Crystal record: Ti5CoIn2N2 (I4/mmm)

This crystal was modelled from Ti3InN (Pm-3m) by replacing 16.7% of the Ti by Co in an ordered pattern.

PBEsol: plane-wave DFT, gave the structure
HSE06: hybrid DFT, at the PBEsol geometry
SevenNet-l3i5: machine-learned potential, relaxed for itself

Computing times, on virtual CPUs of a shared Intel Xeon (Granite Rapids) server
Method | k-points | One run
PBEsol | 8×8×8 | 2.7 min on 2 CPUs
HSE06 | 4×4×4 | 1.9 min on 6 CPUs
SevenNet-l3i5 | n/a | under 1 s on 1 CPU
One run is the wall time to compute the 10-atom cell from scratch, at fixed geometry with those k-points, plus any analysis of its bands, orbitals and charges, which differs between methods.

The density of states is a broadened average over interpolated bands, and can be 20% or more from the value at the Fermi level itself. Bulk Ti5CoIn2N2 was computed with parallel spins. At its relaxed geometry under PBEsol, the lower of two antiparallel starts ends about 15 meV per magnetic atom lower, so the moment, gap and stability given are not the ground state's.

{"space_group": "I4/mmm (No. 139)", "abc_angstrom": [5.858, 5.858, 7.998], "angles": [90, 90, 90], "sites": [["N", "4e", 0, 0, 0.2596], ["Co", "2b", 0, 0, 0.5], ["Ti", "2a", 0, 0, 0], ["Ti", "8f", 0.25, 0.25, 0.25], ["In", "4c", 0, 0.5, 0]]}

Property | Method and value
Formation energy (eV/atom) | PBEsol gives −0.854, SevenNet-l3i5 gives −0.746
Spin moment per atom (μB) | PBEsol gives 0.11, HSE06 gives 0.35
Volume per atom (Å³) | PBEsol gives 13.72, SevenNet-l3i5 gives 14.25
Bulk modulus (GPa) | SevenNet-l3i5 gives 140
Density of states within 0.4 eV of E_F (states/eV per atom) | PBEsol gives 0.98

It has no band gap in PBEsol, and the states at the Fermi level are mainly Ti d and Co d.

At 0 K, PBEsol finds no imaginary vibration at the zone centre.